Relaxed structures: BaIrNiCu

Biaxial strain was applied to BaIrNiCu in the (0001) plane. Positive strain is tensile. The atoms and the rest of the lattice relaxed, so that the only stress is the imposed one.

BaIrNiCu (R3m), relaxed in BLYP (Quantum ESPRESSO):
{"group": "R3m", "cell": {"a": 4.35, "c": 16.587}, "sites": [["Ba", "3a", 0, 0, 0], ["Cu", "3a", 0, 0, 0.1858], ["Ir", "3a", 0, 0, 0.4929], ["Ni", "3a", 0, 0, 0.8162]]}

BaIrNiCu (R3m), relaxed in mBEEF (VASP):
{"group": "R3m", "cell": {"a": 4.215, "c": 16.233}, "sites": [["Ba", "3a", 0, 0, 0.9994], ["Cu", "3a", 0, 0, 0.1836], ["Ir", "3a", 0, 0, 0.4943], ["Ni", "3a", 0, 0, 0.8176]]}

BaIrNiCu (R3m), relaxed in HISS (our DFT code):
{"group": "R3m", "cell": {"a": 4.253, "c": 15.879}, "sites": [["Ba", "3a", 0, 0, 0.9996], ["Cu", "3a", 0, 0, 0.1846], ["Ir", "3a", 0, 0, 0.4927], ["Ni", "3a", 0, 0, 0.818]]}

BaIrNiCu (R3m), -0.8% biaxial strain in the (0001) plane, relaxed in r2SCAN (our DFT code):
{"group": "R3m", "cell": {"a": 4.203, "c": 16.246}, "sites": [["Ba", "3a", 0, 0, 0.9997], ["Cu", "3a", 0, 0, 0.1853], ["Ir", "3a", 0, 0, 0.4934], ["Ni", "3a", 0, 0, 0.8165]]}

BaIrNiCu (R3m), -0.8% biaxial strain in the (0001) plane, relaxed in PBEsol (our DFT code):
{"group": "R3m", "cell": {"a": 4.179, "c": 15.999}, "sites": [["Ba", "3a", 0, 0, 0.0002], ["Cu", "3a", 0, 0, 0.8132], ["Ir", "3a", 0, 0, 0.5072], ["Ni", "3a", 0, 0, 0.1845]]}

BaIrNiCu (R3m), -0.8% biaxial strain in the (0001) plane, relaxed in r2SCAN+rVV10 (our DFT code):
{"group": "R3m", "cell": {"a": 4.186, "c": 16.121}, "sites": [["Ba", "3a", 0, 0, 0.0003], ["Cu", "3a", 0, 0, 0.8139], ["Ir", "3a", 0, 0, 0.5068], ["Ni", "3a", 0, 0, 0.1842]]}

BaIrNiCu (R3m), -0.8% biaxial strain in the (0001) plane, relaxed in mBEEF (VASP):
{"group": "R3m", "cell": {"a": 4.181, "c": 16.285}, "sites": [["Ba", "3a", 0, 0, 0.9998], ["Cu", "3a", 0, 0, 0.184], ["Ir", "3a", 0, 0, 0.4937], ["Ni", "3a", 0, 0, 0.8173]]}

BaIrNiCu (R3m), -0.8% biaxial strain in the (0001) plane, relaxed in HSE06 (our DFT code):
{"group": "R3m", "cell": {"a": 4.223, "c": 16.015}, "sites": [["Ba", "3a", 0, 0, 0.0001], ["Cu", "3a", 0, 0, 0.1861], ["Ir", "3a", 0, 0, 0.4917], ["Ni", "3a", 0, 0, 0.8169]]}

BaIrNiCu (R3m), -0.8% biaxial strain in the (0001) plane, relaxed in HISS (our DFT code):
{"group": "R3m", "cell": {"a": 4.219, "c": 15.917}, "sites": [["Ba", "3a", 0, 0, 0], ["Cu", "3a", 0, 0, 0.1855], ["Ir", "3a", 0, 0, 0.4919], ["Ni", "3a", 0, 0, 0.8175]]}

BaIrNiCu (R3m), -0.8% biaxial strain in the (0001) plane, relaxed in LDA (SIESTA):
{"group": "R3m", "cell": {"a": 4.128, "c": 15.883}, "sites": [["Ba", "3a", 0, 0, 0.9996], ["Cu", "3a", 0, 0, 0.8112], ["Ir", "3a", 0, 0, 0.5083], ["Ni", "3a", 0, 0, 0.186]]}

BaIrNiCu (R3m), +0.8% biaxial strain in the (0001) plane, relaxed in r2SCAN (our DFT code):
{"group": "R3m", "cell": {"a": 4.27, "c": 16.149}, "sites": [["Ba", "3a", 0, 0, 0.001], ["Cu", "3a", 0, 0, 0.8166], ["Ir", "3a", 0, 0, 0.5052], ["Ni", "3a", 0, 0, 0.1823]]}

BaIrNiCu (R3m), +0.8% biaxial strain in the (0001) plane, relaxed in PBEsol (our DFT code):
{"group": "R3m", "cell": {"a": 4.246, "c": 15.9}, "sites": [["Ba", "3a", 0, 0, 0.9991], ["Cu", "3a", 0, 0, 0.1846], ["Ir", "3a", 0, 0, 0.4944], ["Ni", "3a", 0, 0, 0.8168]]}

BaIrNiCu (R3m), +0.8% biaxial strain in the (0001) plane, relaxed in r2SCAN+rVV10 (our DFT code):
{"group": "R3m", "cell": {"a": 4.253, "c": 16.02}, "sites": [["Ba", "3a", 0, 0, 0.999], ["Cu", "3a", 0, 0, 0.1842], ["Ir", "3a", 0, 0, 0.4946], ["Ni", "3a", 0, 0, 0.8171]]}

BaIrNiCu (R3m), +0.8% biaxial strain in the (0001) plane, relaxed in mBEEF (VASP):
{"group": "R3m", "cell": {"a": 4.249, "c": 16.174}, "sites": [["Ba", "3a", 0, 0, 0.001], ["Cu", "3a", 0, 0, 0.8171], ["Ir", "3a", 0, 0, 0.505], ["Ni", "3a", 0, 0, 0.182]]}

BaIrNiCu (R3m), +0.8% biaxial strain in the (0001) plane, relaxed in HSE06 (our DFT code):
{"group": "R3m", "cell": {"a": 4.291, "c": 15.944}, "sites": [["Ba", "3a", 0, 0, 0.0006], ["Cu", "3a", 0, 0, 0.8156], ["Ir", "3a", 0, 0, 0.5069], ["Ni", "3a", 0, 0, 0.182]]}

BaIrNiCu (R3m), +0.8% biaxial strain in the (0001) plane, relaxed in HISS (our DFT code):
{"group": "R3m", "cell": {"a": 4.287, "c": 15.847}, "sites": [["Ba", "3a", 0, 0, 0.9992], ["Cu", "3a", 0, 0, 0.1839], ["Ir", "3a", 0, 0, 0.4933], ["Ni", "3a", 0, 0, 0.8184]]}

BaIrNiCu (R3m), +0.8% biaxial strain in the (0001) plane, relaxed in LDA (SIESTA):
{"group": "R3m", "cell": {"a": 4.194, "c": 15.771}, "sites": [["Ba", "3a", 0, 0, 0.0004], ["Cu", "3a", 0, 0, 0.8135], ["Ir", "3a", 0, 0, 0.5065], ["Ni", "3a", 0, 0, 0.1848]]}

BaIrNiCu (R3m), +1.6% biaxial strain in the (0001) plane, relaxed in r2SCAN (our DFT code):
{"group": "R3m", "cell": {"a": 4.304, "c": 16.103}, "sites": [["Ba", "3a", 0, 0, 0.0013], ["Cu", "3a", 0, 0, 0.8173], ["Ir", "3a", 0, 0, 0.5047], ["Ni", "3a", 0, 0, 0.1818]]}

BaIrNiCu (R3m), +1.6% biaxial strain in the (0001) plane, relaxed in PBEsol (our DFT code):
{"group": "R3m", "cell": {"a": 4.28, "c": 15.855}, "sites": [["Ba", "3a", 0, 0, 0.9988], ["Cu", "3a", 0, 0, 0.1838], ["Ir", "3a", 0, 0, 0.495], ["Ni", "3a", 0, 0, 0.8174]]}

BaIrNiCu (R3m), +1.6% biaxial strain in the (0001) plane, relaxed in BLYP (Quantum ESPRESSO):
{"group": "R3m", "cell": {"a": 4.42, "c": 16.504}, "sites": [["Ba", "3a", 0, 0, 0.9993], ["Cu", "3a", 0, 0, 0.1842], ["Ir", "3a", 0, 0, 0.4942], ["Ni", "3a", 0, 0, 0.8172]]}

BaIrNiCu (R3m), +1.6% biaxial strain in the (0001) plane, relaxed in r2SCAN+rVV10 (our DFT code):
{"group": "R3m", "cell": {"a": 4.287, "c": 15.973}, "sites": [["Ba", "3a", 0, 0, 0.9987], ["Cu", "3a", 0, 0, 0.1835], ["Ir", "3a", 0, 0, 0.4951], ["Ni", "3a", 0, 0, 0.8176]]}

BaIrNiCu (R3m), +1.6% biaxial strain in the (0001) plane, relaxed in mBEEF (VASP):
{"group": "R3m", "cell": {"a": 4.283, "c": 16.12}, "sites": [["Ba", "3a", 0, 0, 0.0013], ["Cu", "3a", 0, 0, 0.8177], ["Ir", "3a", 0, 0, 0.5045], ["Ni", "3a", 0, 0, 0.1815]]}

BaIrNiCu (R3m), +1.6% biaxial strain in the (0001) plane, relaxed in HSE06 (our DFT code):
{"group": "R3m", "cell": {"a": 4.325, "c": 15.914}, "sites": [["Ba", "3a", 0, 0, 0.001], ["Cu", "3a", 0, 0, 0.8162], ["Ir", "3a", 0, 0, 0.5063], ["Ni", "3a", 0, 0, 0.1816]]}

BaIrNiCu (R3m), +1.6% biaxial strain in the (0001) plane, relaxed in HISS (our DFT code):
{"group": "R3m", "cell": {"a": 4.321, "c": 15.817}, "sites": [["Ba", "3a", 0, 0, 0.001], ["Cu", "3a", 0, 0, 0.8166], ["Ir", "3a", 0, 0, 0.5062], ["Ni", "3a", 0, 0, 0.1812]]}

BaIrNiCu (R3m), +1.6% biaxial strain in the (0001) plane, relaxed in LDA (SIESTA):
{"group": "R3m", "cell": {"a": 4.228, "c": 15.728}, "sites": [["Ba", "3a", 0, 0, 0.0007], ["Cu", "3a", 0, 0, 0.8143], ["Ir", "3a", 0, 0, 0.5059], ["Ni", "3a", 0, 0, 0.1842]]}

BaIrNiCu (R3m), +1.6% biaxial strain in the (0001) plane, other dimensions held, relaxed in r2SCAN (our DFT code):
{"group": "R3m", "cell": {"a": 4.304, "c": 16.196}, "sites": [["Ba", "3a", 0, 0, 0.0013], ["Cu", "3a", 0, 0, 0.8175], ["Ir", "3a", 0, 0, 0.5047], ["Ni", "3a", 0, 0, 0.1816]]}

BaIrNiCu (R3m), +1.6% biaxial strain in the (0001) plane, other dimensions held, relaxed in PBEsol (our DFT code):
{"group": "R3m", "cell": {"a": 4.28, "c": 15.948}, "sites": [["Ba", "3a", 0, 0, 0.9988], ["Cu", "3a", 0, 0, 0.1836], ["Ir", "3a", 0, 0, 0.495], ["Ni", "3a", 0, 0, 0.8175]]}

BaIrNiCu (R3m), +1.6% biaxial strain in the (0001) plane, other dimensions held, relaxed in r2SCAN+rVV10 (our DFT code):
{"group": "R3m", "cell": {"a": 4.287, "c": 16.072}, "sites": [["Ba", "3a", 0, 0, 0.9988], ["Cu", "3a", 0, 0, 0.1832], ["Ir", "3a", 0, 0, 0.4951], ["Ni", "3a", 0, 0, 0.8178]]}

BaIrNiCu (R3m), +1.6% biaxial strain in the (0001) plane, other dimensions held, relaxed in mBEEF (VASP):
{"group": "R3m", "cell": {"a": 4.283, "c": 16.238}, "sites": [["Ba", "3a", 0, 0, 0.0011], ["Cu", "3a", 0, 0, 0.818], ["Ir", "3a", 0, 0, 0.5044], ["Ni", "3a", 0, 0, 0.1815]]}

BaIrNiCu (R3m), +1.6% biaxial strain in the (0001) plane, other dimensions held, relaxed in HSE06 (our DFT code):
{"group": "R3m", "cell": {"a": 4.325, "c": 15.977}, "sites": [["Ba", "3a", 0, 0, 0.0009], ["Cu", "3a", 0, 0, 0.8164], ["Ir", "3a", 0, 0, 0.5063], ["Ni", "3a", 0, 0, 0.1815]]}

BaIrNiCu (R3m), +1.6% biaxial strain in the (0001) plane, other dimensions held, relaxed in HISS (our DFT code):
{"group": "R3m", "cell": {"a": 4.321, "c": 15.879}, "sites": [["Ba", "3a", 0, 0, 0.001], ["Cu", "3a", 0, 0, 0.8168], ["Ir", "3a", 0, 0, 0.5062], ["Ni", "3a", 0, 0, 0.1811]]}

BaIrNiCu (R3m), +1.6% biaxial strain in the (0001) plane, other dimensions held, relaxed in LDA (SIESTA):
{"group": "R3m", "cell": {"a": 4.228, "c": 15.825}, "sites": [["Ba", "3a", 0, 0, 0.0006], ["Cu", "3a", 0, 0, 0.8145], ["Ir", "3a", 0, 0, 0.5059], ["Ni", "3a", 0, 0, 0.184]]}
